Relaxed structures: YFeNi3Pt

Superlattices of YFeNi3Pt and YFeCuNi3 were built with (0001) interfaces. Each has n planes of Pt and then n of Cu, and n was varied. Indices refer to the conventional cell of the ordered crystal (P-6m2). Each stands free: its atoms and lattice relaxed, so the two kinds of layer share one in-plane lattice. The two pure crystals are given unstrained, in the same structure.

Y2Fe2CuNi6Pt (P-6m2), 2 + 2 superlattice, spin-polarized, relaxed in PBEsol (VASP):
{"group": "P-6m2", "cell": {"a": 4.932, "c": 15.834}, "sites": [["Cu", "2g", 0, 0, 0.1219], ["Fe", "2i", "2/3", "1/3", 0.121], ["Fe", "2i", "2/3", "1/3", 0.3711], ["Ni", "3j", 0.3345, 0.1673, 0], ["Ni", "3k", 0.3429, 0.1715, 0.5], ["Ni", "6n", 0.3384, 0.1692, 0.243], ["Pt", "2g", 0, 0, 0.3717], ["Y", "2h", "1/3", "2/3", 0.1243], ["Y", "2h", "1/3", "2/3", 0.3746]]}
